Relaxed structures: AuCu

Films of AuCu with (110) faces were cut to different thicknesses. Each has the bulk's composition, and bare surfaces. The in-plane lattice was held at the bulk's, and all atoms relaxed.

The (110) surface of AuCu (P4/mmm), 6.2 Å film, relaxed in PBE:
6
Lattice="4.1015 0 0 0 3.5675 0 0 0 17.1022" pbc="T T F"
Au 2.051 0 6.498
Cu 0 1.784 6.577
Au 0 0 8.551
Cu 2.051 1.784 8.551
Cu 0 1.784 10.525
Au 2.051 0 10.604

The (110) surface of AuCu (P4/mmm), 8.2 Å film, relaxed in PBE:
8
Lattice="4.1015 0 0 0 3.5675 0 0 0 19.1534" pbc="T T F"
Au 2.051 0 6.485
Cu 0 1.784 6.601
Cu 2.051 1.784 8.507
Au 0 0 8.575
Au 2.051 0 10.578
Cu 0 1.784 10.647
Cu 2.051 1.784 12.552
Au 0 0 12.668

The (110) surface of AuCu (P4/mmm), 10.3 Å film, relaxed in PBE:
10
Lattice="4.1015 0 0 0 3.5675 0 0 0 21.2045" pbc="T T F"
Au 2.051 0 6.507
Cu 0 1.784 6.599
Cu 2.051 1.784 8.518
Au 0 0 8.569
Au 2.051 0 10.602
Cu 0 1.784 10.602
Au 0 0 12.635
Cu 2.051 1.784 12.686
Cu 0 1.784 14.606
Au 2.051 0 14.697

The (110) surface of AuCu (P4/mmm), 12.3 Å film, relaxed in PBE:
12
Lattice="4.1015 0 0 0 3.5675 0 0 0 23.2556" pbc="T T F"
Au 2.051 0 6.508
Cu 0 1.784 6.596
Cu 2.051 1.784 8.523
Au 0 0 8.57
Au 2.051 0 10.602
Cu 0 1.784 10.605
Au 0 0 12.654
Cu 2.051 1.784 12.65
Au 2.051 0 14.685
Cu 0 1.784 14.733
Au 0 0 16.747
Cu 2.051 1.784 16.659
